Relaxed structures: InGaAsSb

In InGaAsSb, a fraction x of the Ga atoms was replaced by Al. Every composition used one cell of 12 atoms with 3 of these sites, and the atoms and the lattice relaxed.

InGaAsSb (P3m1), relaxed in r2SCAN (VASP):
{"group": "P3m1", "cell": {"a": 4.314, "c": 7.117}, "sites": [["As", "1c", "2/3", "1/3", 0.6512], ["Ga", "1c", "2/3", "1/3", 0.9982], ["In", "1b", "1/3", "2/3", 0.5248], ["Sb", "1b", "1/3", "2/3", 0.1257]]}

InGaAsSb (P3m1), relaxed in GAM (VASP):
{"group": "P3m1", "cell": {"a": 4.441, "c": 7.333}, "sites": [["As", "1c", "2/3", "1/3", 0.6508], ["Ga", "1c", "2/3", "1/3", 0.9984], ["In", "1b", "1/3", "2/3", 0.5248], ["Sb", "1b", "1/3", "2/3", 0.126]]}

InGaAsSb (P3m1), relaxed in LAK (VASP):
{"group": "P3m1", "cell": {"a": 4.397, "c": 7.26}, "sites": [["As", "1c", "2/3", "1/3", 0.6514], ["Ga", "1c", "2/3", "1/3", 0.9968], ["In", "1b", "1/3", "2/3", 0.5257], ["Sb", "1b", "1/3", "2/3", 0.1261]]}

InGaAsSb (P3m1), relaxed in PBE0 (VASP):
{"group": "P3m1", "cell": {"a": 4.301, "c": 7.084}, "sites": [["As", "1c", "2/3", "1/3", 0.6503], ["Ga", "1c", "2/3", "1/3", 0.9986], ["In", "1b", "1/3", "2/3", 0.5249], ["Sb", "1b", "1/3", "2/3", 0.1262]]}

InGaAsSb (P3m1), relaxed in HSE06 (VASP):
{"group": "P3m1", "cell": {"a": 4.315, "c": 7.106}, "sites": [["As", "1c", "2/3", "1/3", 0.3495], ["Ga", "1c", "2/3", "1/3", 0.0015], ["In", "1b", "1/3", "2/3", 0.4751], ["Sb", "1b", "1/3", "2/3", 0.8739]]}

InGaAsSb (P3m1), relaxed in vdW-DF2 (SIESTA):
{"group": "P3m1", "cell": {"a": 4.524, "c": 7.483}, "sites": [["As", "1c", "2/3", "1/3", 0.3489], ["Ga", "1c", "2/3", "1/3", 0.002], ["In", "1b", "1/3", "2/3", 0.4754], ["Sb", "1b", "1/3", "2/3", 0.8737]]}

In3AlGa2As3Sb3 (P31m), relaxed in r2SCAN (VASP):
{"group": "P31m", "cell": {"a": 7.483, "c": 7.116}, "sites": [["Al", "1a", 0, 0, 0.9955], ["As", "1a", 0, 0, 0.6497], ["As", "2b", "1/3", "2/3", 0.6519], ["Ga", "2b", "1/3", "2/3", 0.9992], ["In", "3c", 0, 0.6659, 0.5248], ["Sb", "3c", 0, 0.6658, 0.126]]}

In3AlGa2As3Sb3 (P31m), relaxed in PBEsol (VASP):
{"group": "P31m", "cell": {"a": 7.462, "c": 7.091}, "sites": [["Al", "1a", 0, 0, 0.9958], ["As", "1a", 0, 0, 0.6483], ["As", "2b", "1/3", "2/3", 0.6516], ["Ga", "2b", "1/3", "2/3", 0.9994], ["In", "3c", 0, 0.6657, 0.5248], ["Sb", "3c", 0, 0.6652, 0.1265]]}

In3AlGa2As3Sb3 (P31m), relaxed in GAM (VASP):
{"group": "P31m", "cell": {"a": 7.682, "c": 7.318}, "sites": [["Al", "1a", 0, 0, 0.995], ["As", "1a", 0, 0, 0.6524], ["As", "2b", "1/3", "2/3", 0.6511], ["Ga", "2b", "1/3", "2/3", 0.9994], ["In", "3c", 0, 0.6668, 0.5249], ["Sb", "3c", 0, 0.6691, 0.1257]]}

In3AlGa2As3Sb3 (P31m), relaxed in LAK (VASP):
{"group": "P31m", "cell": {"a": 7.617, "c": 7.249}, "sites": [["Al", "1a", 0, 0, 0.9972], ["As", "1a", 0, 0, 0.6538], ["As", "2b", "1/3", "2/3", 0.6508], ["Ga", "2b", "1/3", "2/3", 0.9969], ["In", "3c", 0, 0.6677, 0.5254], ["Sb", "3c", 0, 0.667, 0.1258]]}

In3AlGa2As3Sb3 (P31m), relaxed in PBE0 (VASP):
{"group": "P31m", "cell": {"a": 7.465, "c": 7.091}, "sites": [["Al", "1a", 0, 0, 0.9961], ["As", "1a", 0, 0, 0.6493], ["As", "2b", "1/3", "2/3", 0.651], ["Ga", "2b", "1/3", "2/3", 0.9994], ["In", "3c", 0, 0.6661, 0.5249], ["Sb", "3c", 0, 0.6661, 0.1264]]}

In3AlGa2As3Sb3 (P31m), relaxed in HSE06 (VASP):
{"group": "P31m", "cell": {"a": 7.483, "c": 7.107}, "sites": [["Al", "1a", 0, 0, 0.9961], ["As", "1a", 0, 0, 0.6495], ["As", "2b", "1/3", "2/3", 0.651], ["Ga", "2b", "1/3", "2/3", 0.9993], ["In", "3c", 0, 0.6661, 0.525], ["Sb", "3c", 0, 0.6662, 0.1263]]}

In3AlGa2As3Sb3 (P31m), relaxed in vdW-DF2 (SIESTA):
{"group": "P31m", "cell": {"a": 7.823, "c": 7.459}, "sites": [["Al", "1a", 0, 0, 0.9957], ["As", "1a", 0, 0, 0.6541], ["As", "2b", "1/3", "2/3", 0.651], ["Ga", "2b", "1/3", "2/3", 0.9993], ["In", "3c", 0, 0.667, 0.5242], ["Sb", "3c", 0, 0.6692, 0.1257]]}

In3Al2GaAs3Sb3 (P31m), relaxed in r2SCAN (VASP):
{"group": "P31m", "cell": {"a": 7.494, "c": 7.115}, "sites": [["Al", "2b", "1/3", "2/3", 0.9967], ["As", "1a", 0, 0, 0.6524], ["As", "2b", "1/3", "2/3", 0.6505], ["Ga", "1a", 0, 0, 0], ["In", "3c", 0, 0.6673, 0.5248], ["Sb", "3c", 0, 0.6676, 0.1262]]}

In3Al2GaAs3Sb3 (P31m), relaxed in PBEsol (VASP):
{"group": "P31m", "cell": {"a": 7.475, "c": 7.091}, "sites": [["Al", "2b", "1/3", "2/3", 0.997], ["As", "1a", 0, 0, 0.6522], ["As", "2b", "1/3", "2/3", 0.6492], ["Ga", "1a", 0, 0, 0.0003], ["In", "3c", 0, 0.6675, 0.5249], ["Sb", "3c", 0, 0.6681, 0.1269]]}

In3Al2GaAs3Sb3 (P31m), relaxed in GAM (VASP):
{"group": "P31m", "cell": {"a": 7.674, "c": 7.302}, "sites": [["Al", "2b", "1/3", "2/3", 0.9965], ["As", "1a", 0, 0, 0.6511], ["As", "2b", "1/3", "2/3", 0.6528], ["Ga", "1a", 0, 0, 0.0002], ["In", "3c", 0, 0.6665, 0.5249], ["Sb", "3c", 0, 0.6643, 0.1252]]}

In3Al2GaAs3Sb3 (P31m), relaxed in PBE0 (VASP):
{"group": "P31m", "cell": {"a": 7.472, "c": 7.089}, "sites": [["Al", "2b", "1/3", "2/3", 0.9971], ["As", "1a", 0, 0, 0.6514], ["As", "2b", "1/3", "2/3", 0.6499], ["Ga", "1a", 0, 0, 0], ["In", "3c", 0, 0.6672, 0.5249], ["Sb", "3c", 0, 0.6673, 0.1266]]}

In3Al2GaAs3Sb3 (P31m), relaxed in HSE06 (VASP):
{"group": "P31m", "cell": {"a": 7.479, "c": 7.095}, "sites": [["Al", "2b", "1/3", "2/3", 0.9972], ["As", "1a", 0, 0, 0.6513], ["As", "2b", "1/3", "2/3", 0.65], ["Ga", "1a", 0, 0, 0], ["In", "3c", 0, 0.6671, 0.5249], ["Sb", "3c", 0, 0.6671, 0.1265]]}

InAlAsSb (P3m1), relaxed in r2SCAN (VASP):
{"group": "P3m1", "cell": {"a": 4.333, "c": 7.114}, "sites": [["Al", "1c", "2/3", "1/3", 0.0023], ["As", "1c", "2/3", "1/3", 0.3489], ["In", "1b", "1/3", "2/3", 0.4752], ["Sb", "1b", "1/3", "2/3", 0.8736]]}

InAlAsSb (P3m1), relaxed in GAM (VASP):
{"group": "P3m1", "cell": {"a": 4.426, "c": 7.285}, "sites": [["Al", "1c", "2/3", "1/3", 0.0024], ["As", "1c", "2/3", "1/3", 0.3471], ["In", "1b", "1/3", "2/3", 0.4751], ["Sb", "1b", "1/3", "2/3", 0.8754]]}

InAlAsSb (P3m1), relaxed in PBE0 (VASP):
{"group": "P3m1", "cell": {"a": 4.32, "c": 7.09}, "sites": [["Al", "1c", "2/3", "1/3", 0.998], ["As", "1c", "2/3", "1/3", 0.6504], ["In", "1b", "1/3", "2/3", 0.5249], ["Sb", "1b", "1/3", "2/3", 0.1267]]}
